Relaxed structures: CaAuZnGa2

One point defect at a time was put into CaAuZnGa2: Ga vacancy (5-fold site); Ca-on-Ga antisite (4-fold site); Au-on-Ga antisite (4-fold site). The perfect cell has 25 atoms. Its lattice was held, and the atoms relaxed.

CaAuZnGa2 (Imm2), relaxed in r2SCAN:
{"group": "Imm2", "cell": {"a": 4.139, "b": 4.235, "c": 11.156}, "sites": [["Au", "2a", 0, 0, 0.3902], ["Ca", "2a", 0, 0, 0.0007], ["Ga", "2a", 0, 0, 0.616], ["Ga", "2b", 0, 0.5, 0.2516], ["Zn", "2b", 0, 0.5, 0.745]]}

CaAuZnGa2 (Imm2), relaxed in PBEsol:
{"group": "Imm2", "cell": {"a": 4.106, "b": 4.205, "c": 11.132}, "sites": [["Au", "2a", 0, 0, 0.3903], ["Ca", "2a", 0, 0, 0.001], ["Ga", "2a", 0, 0, 0.615], ["Ga", "2b", 0, 0.5, 0.2523], ["Zn", "2b", 0, 0.5, 0.7448]]}

A neutral Ga vacancy (5-fold site) in CaAuZnGa2 (Imm2), 25-atom cell, relaxed in r2SCAN:
24
Lattice="6.2088 2.1176 -5.5782 6.2088 2.1176 5.5782 2.0696 -6.3529 5.5782" pbc="T T T"
Ca 6.209 2.118 -5.512
Zn 8.298 2.081 -2.836
Ga 6.152 -0.024 -2.74
Au 6.209 2.118 -1.231
Ca 4.154 -0.011 -0.002
Ca 8.295 0.039 -0.004
Ga 2.044 -2.203 1.326
Ga 10.427 -2.139 1.313
Ga 6.235 -2.032 1.326
Ga 10.269 2.139 1.313
Zn 6.189 -4.199 2.742
Zn 10.348 0 2.748
Zn 6.206 0.191 2.677
Ga 8.08 2.101 2.74
Ga 4.139 -2.118 2.83
Ga 8.335 -2.093 2.838
Au 4.109 -4.269 4.349
Au 4.17 0.034 4.349
Au 8.255 0.032 4.368
Au 12.441 -0.032 4.368
Ca 6.192 -2.156 5.575
Ca 10.334 -2.106 5.576
Ga 6.407 -4.219 8.318
Zn 8.282 -2.309 8.256

A neutral Ga vacancy (5-fold site) in CaAuZnGa2 (Imm2), 25-atom cell, relaxed in PBEsol:
24
Lattice="6.1592 2.1024 -5.5659 6.1592 2.1024 5.5659 2.0531 -6.3073 5.5659" pbc="T T T"
Ca 6.159 2.102 -5.52
Zn 8.186 2.068 -2.804
Ga 6.105 0.019 -2.713
Au 6.159 2.102 -1.1
Ca 4.117 -0.023 0.005
Ca 8.237 0.032 0.008
Ga 2.021 -2.163 1.299
Ga 10.341 -2.132 1.296
Ga 6.191 -2.042 1.299
Ga 10.19 2.132 1.296
Zn 10.265 0 2.729
Zn 6.153 0.153 2.653
Ga 7.993 2.089 2.709
Zn 6.186 -4.171 2.762
Ga 4.106 -2.102 2.821
Ga 8.266 -2.121 2.853
Au 4.083 -4.243 4.33
Au 4.129 0.038 4.33
Au 8.184 0.026 4.339
Au 12.347 -0.026 4.339
Ca 6.135 -2.135 5.574
Ca 10.254 -2.079 5.571
Zn 8.218 -2.256 8.219
Ga 6.379 -4.191 8.274

A neutral Ca-on-Ga antisite (4-fold site) in CaAuZnGa2 (Imm2), 25-atom cell, relaxed in r2SCAN:
25
Lattice="6.2088 2.1176 -5.5782 6.2088 2.1176 5.5782 2.0696 -6.3529 5.5782" pbc="T T T"
Ca 6.308 2.114 -5.431
Ga 6.24 0.078 -2.862
Zn 8.3 2.068 -2.87
Au 6.186 -1.826 -1.18
Au 6.245 2.117 -1.24
Ca 4.097 0.043 -0.016
Ca 8.278 0 0.061
Ga 2.07 -2.118 1.216
Ga 6.17 -2.205 1.256
Ga 10.242 -2.102 1.273
Ga 6.315 2.102 1.273
Ga 10.387 2.205 1.256
Ga 4.108 -2.196 2.716
Zn 6.207 -0.074 2.673
Zn 10.35 0.074 2.673
Zn 6.209 -4.235 2.761
Ga 8.218 -2.125 2.791
Ga 8.339 2.125 2.791
Au 4.103 -4.235 4.338
Au 8.278 0 4.288
Au 4.162 -0.292 4.398
Ca 6.251 -2.161 5.562
Ca 10.249 -2.114 5.726
Zn 8.257 -2.068 8.286
Ca 6.209 -4.235 8.655

A neutral Ca-on-Ga antisite (4-fold site) in CaAuZnGa2 (Imm2), 25-atom cell, relaxed in PBEsol:
25
Lattice="6.1592 2.1024 -5.5659 6.1592 2.1024 5.5659 2.0531 -6.3073 5.5659" pbc="T T T"
Ca 6.252 2.097 -5.418
Ga 6.187 0.078 -2.86
Zn 8.238 2.052 -2.873
Au 6.145 -1.809 -1.177
Au 6.206 2.09 -1.235
Ca 4.066 0.044 -0.015
Ca 8.212 0 0.082
Ga 6.138 -2.194 1.248
Ga 2.053 -2.102 1.193
Ga 10.287 2.194 1.248
Ga 10.176 -2.089 1.257
Ga 6.248 2.089 1.257
Ga 4.078 -2.18 2.706
Zn 6.149 -0.075 2.67
Zn 10.276 0.075 2.67
Zn 6.159 -4.205 2.768
Ga 8.172 -2.119 2.802
Ga 8.253 2.119 2.802
Au 4.059 -4.192 4.331
Au 8.212 0 4.272
Au 4.121 -0.293 4.389
Ca 6.2 -2.146 5.551
Ca 10.173 -2.097 5.714
Zn 8.187 -2.052 8.259
Ca 6.159 -4.205 8.639

A neutral Au-on-Ga antisite (4-fold site) in CaAuZnGa2 (Imm2), 25-atom cell, relaxed in r2SCAN:
25
Lattice="6.2088 2.1176 -5.5782 6.2088 2.1176 5.5782 2.0696 -6.3529 5.5782" pbc="T T T"
Zn 8.338 2.129 -2.852
Ga 6.247 0.012 -2.773
Au 6.246 2.113 -1.238
Au 6.213 -2.032 -1.149
Ca 4.132 0.022 0.006
Ca 8.278 0 0.053
Ga 2.07 -2.118 1.264
Ga 6.181 -2.11 1.346
Ga 10.267 -2.133 1.273
Ga 6.29 2.133 1.273
Ga 10.376 2.11 1.346
Zn 6.149 0.045 2.748
Zn 10.407 -0.045 2.748
Zn 6.209 -4.235 2.76
Ga 4.101 -2.129 2.805
Ga 8.253 -2.122 2.822
Ga 8.304 2.122 2.822
Au 4.102 -4.231 4.34
Au 8.278 0 4.325
Au 4.135 -0.085 4.429
Ca 6.216 -2.139 5.584
Ca 10.382 -2.112 5.552
Ca 14.454 -2.124 5.552
Au 6.209 -4.235 8.213
Zn 8.219 -2.129 8.304

A neutral Au-on-Ga antisite (4-fold site) in CaAuZnGa2 (Imm2), 25-atom cell, relaxed in PBEsol:
25
Lattice="6.1592 2.1024 -5.5659 6.1592 2.1024 5.5659 2.0531 -6.3073 5.5659" pbc="T T T"
Ga 6.198 0.001 -2.754
Zn 8.281 2.119 -2.848
Au 6.199 2.098 -1.243
Au 6.163 -2.031 -1.14
Ca 4.099 0.02 0.005
Ca 8.212 0 0.057
Ga 2.053 -2.102 1.25
Ga 10.195 -2.12 1.249
Ga 6.23 2.12 1.249
Ga 6.133 -2.086 1.337
Ga 10.292 2.086 1.337
Zn 10.329 -0.055 2.746
Zn 6.096 0.055 2.746
Zn 6.159 -4.205 2.751
Ga 4.067 -2.104 2.812
Ga 8.198 -2.104 2.82
Ga 8.226 2.104 2.82
Au 4.066 -4.2 4.323
Au 8.212 0 4.317
Au 4.102 -0.071 4.426
Ca 10.303 -2.098 5.546
Ca 14.334 -2.107 5.546
Ca 6.166 -2.122 5.571
Au 6.159 -4.205 8.209
Zn 8.144 -2.119 8.284
